Relaxed structures: ZnGeAs2

A uniaxial stress strained ZnGeAs2 along [100]. Positive strain is tensile. The atoms and the rest of the lattice relaxed, so that the only stress is the imposed one.

ZnGeAs2 (I-42d), -1% uniaxial strain along [100], relaxed in HSE06 (our DFT code):
{"group": "I2_12_12_1", "cell": {"a": 5.644, "b": 5.718, "c": 11.254}, "sites": [["As", "4a", 0.2471, 0, 0.25], ["As", "4b", 0.25, 0.4956, 0], ["Ge", "4c", 0, 0.25, 0.1252], ["Zn", "4c", 0, 0.25, 0.6247]]}

ZnGeAs2 (I-42d), -1% uniaxial strain along [100], relaxed in PBEsol (our DFT code):
{"group": "I2_12_12_1", "cell": {"a": 5.598, "b": 5.673, "c": 11.225}, "sites": [["As", "4a", 0.2477, 0, 0.75], ["As", "4b", 0.25, 0.4992, 0.5], ["Ge", "4c", 0, 0.25, 0.1252], ["Zn", "4c", 0, 0.25, 0.6247]]}

ZnGeAs2 (I-42d), -1% uniaxial strain along [100], relaxed in r2SCAN (our DFT code):
{"group": "I2_12_12_1", "cell": {"a": 5.616, "b": 5.691, "c": 11.236}, "sites": [["As", "4a", 0.25, 0, 0.25], ["As", "4b", 0.25, 0.4985, 0], ["Ge", "4c", 0, 0.25, 0.1252], ["Zn", "4c", 0, 0.25, 0.6247]]}

ZnGeAs2 (I-42d), -1% uniaxial strain along [100], relaxed in PBEsol+D3(BJ) (GPAW):
{"group": "I2_12_12_1", "cell": {"a": 5.548, "b": 5.623, "c": 11.127}, "sites": [["As", "4a", 0.2466, 0, 0.75], ["As", "4b", 0.25, 0.4982, 0.5], ["Ge", "4c", 0, 0.25, 0.1252], ["Zn", "4c", 0, 0.25, 0.6246]]}

ZnGeAs2 (I-42d), -2% uniaxial strain along [100], relaxed in HSE06 (our DFT code):
{"group": "I2_12_12_1", "cell": {"a": 5.587, "b": 5.735, "c": 11.291}, "sites": [["As", "4a", 0.2481, 0, 0.25], ["As", "4b", 0.25, 0.4952, 0], ["Ge", "4c", 0, 0.25, 0.1254], ["Zn", "4c", 0, 0.25, 0.6243]]}

ZnGeAs2 (I-42d), -2% uniaxial strain along [100], relaxed in PBEsol (our DFT code):
{"group": "I2_12_12_1", "cell": {"a": 5.542, "b": 5.692, "c": 11.263}, "sites": [["As", "4a", 0.2466, 0, 0.75], ["As", "4b", 0.25, 0.4997, 0.5], ["Ge", "4c", 0, 0.25, 0.1254], ["Zn", "4c", 0, 0.25, 0.6243]]}

ZnGeAs2 (I-42d), -2% uniaxial strain along [100], relaxed in r2SCAN (our DFT code):
{"group": "I2_12_12_1", "cell": {"a": 5.56, "b": 5.709, "c": 11.274}, "sites": [["As", "4a", 0.249, 0, 0.75], ["As", "4b", 0.25, 0.4981, 0], ["Ge", "4c", 0, 0.25, 0.1254], ["Zn", "4c", 0, 0.25, 0.6244]]}

ZnGeAs2 (I-42d), -2% uniaxial strain along [100], relaxed in PBEsol+D3(BJ) (GPAW):
{"group": "I2_12_12_1", "cell": {"a": 5.492, "b": 5.643, "c": 11.166}, "sites": [["As", "4a", 0.2455, 0, 0.75], ["As", "4b", 0.25, 0.4988, 0.5], ["Ge", "4c", 0, 0.25, 0.1255], ["Zn", "4c", 0, 0.25, 0.6243]]}

ZnGeAs2 (I-42d), -3% uniaxial strain along [100], relaxed in HSE06 (our DFT code):
{"group": "I2_12_12_1", "cell": {"a": 5.53, "b": 5.754, "c": 11.33}, "sites": [["As", "4a", 0.2492, 0, 0.25], ["As", "4b", 0.25, 0.4947, 0], ["Ge", "4c", 0, 0.25, 0.1256], ["Zn", "4c", 0, 0.25, 0.624]]}

ZnGeAs2 (I-42d), -3% uniaxial strain along [100], relaxed in PBEsol (our DFT code):
{"group": "I2_12_12_1", "cell": {"a": 5.485, "b": 5.712, "c": 11.302}, "sites": [["As", "4a", 0.2456, 0, 0.75], ["As", "4b", 0.25, 0.4998, 0], ["Ge", "4c", 0, 0.25, 0.1256], ["Zn", "4c", 0, 0.25, 0.624]]}

ZnGeAs2 (I-42d), -3% uniaxial strain along [100], relaxed in r2SCAN (our DFT code):
{"group": "I2_12_12_1", "cell": {"a": 5.503, "b": 5.728, "c": 11.312}, "sites": [["As", "4a", 0.248, 0, 0.75], ["As", "4b", 0.25, 0.4976, 0], ["Ge", "4c", 0, 0.25, 0.1256], ["Zn", "4c", 0, 0.25, 0.6241]]}

ZnGeAs2 (I-42d), -3% uniaxial strain along [100], relaxed in PBEsol+D3(BJ) (GPAW):
{"group": "I2_12_12_1", "cell": {"a": 5.436, "b": 5.663, "c": 11.206}, "sites": [["As", "4a", 0.2444, 0, 0.75], ["As", "4b", 0.25, 0.4993, 0.5], ["Ge", "4c", 0, 0.25, 0.1257], ["Zn", "4c", 0, 0.25, 0.6239]]}

ZnGeAs2 (I-42d), -3% uniaxial strain along [100], relaxed in LDA (CP2K):
{"group": "I2_12_12_1", "cell": {"a": 5.439, "b": 5.664, "c": 11.194}, "sites": [["As", "4a", 0.2464, 0, 0.75], ["As", "4b", 0.25, 0.4989, 0], ["Ge", "4c", 0, 0.25, 0.1257], ["Zn", "4c", 0, 0.25, 0.6239]]}

ZnGeAs2 (I-42d), -3% uniaxial strain along [100], other dimensions held, relaxed in HSE06 (our DFT code):
{"group": "I2_12_12_1", "cell": {"a": 5.53, "b": 5.701, "c": 11.217}, "sites": [["As", "4a", 0.2491, 0, 0.25], ["As", "4b", 0.25, 0.4956, 0], ["Ge", "4c", 0, 0.25, 0.1255], ["Zn", "4c", 0, 0.25, 0.6242]]}

ZnGeAs2 (I-42d), -3% uniaxial strain along [100], other dimensions held, relaxed in PBEsol (our DFT code):
{"group": "I2_12_12_1", "cell": {"a": 5.485, "b": 5.655, "c": 11.188}, "sites": [["As", "4a", 0.2459, 0, 0.75], ["As", "4b", 0.25, 0.4995, 0.5], ["Ge", "4c", 0, 0.25, 0.1255], ["Zn", "4c", 0, 0.25, 0.6242]]}

ZnGeAs2 (I-42d), -3% uniaxial strain along [100], other dimensions held, relaxed in r2SCAN (our DFT code):
{"group": "I2_12_12_1", "cell": {"a": 5.503, "b": 5.673, "c": 11.2}, "sites": [["As", "4a", 0.2483, 0, 0.75], ["As", "4b", 0.25, 0.4983, 0], ["Ge", "4c", 0, 0.25, 0.1255], ["Zn", "4c", 0, 0.25, 0.6242]]}

ZnGeAs2 (I-42d), -3% uniaxial strain along [100], other dimensions held, relaxed in PBEsol+D3(BJ) (GPAW):
{"group": "I2_12_12_1", "cell": {"a": 5.436, "b": 5.604, "c": 11.089}, "sites": [["As", "4a", 0.2447, 0, 0.75], ["As", "4b", 0.25, 0.4985, 0.5], ["Ge", "4c", 0, 0.25, 0.1256], ["Zn", "4c", 0, 0.25, 0.6241]]}
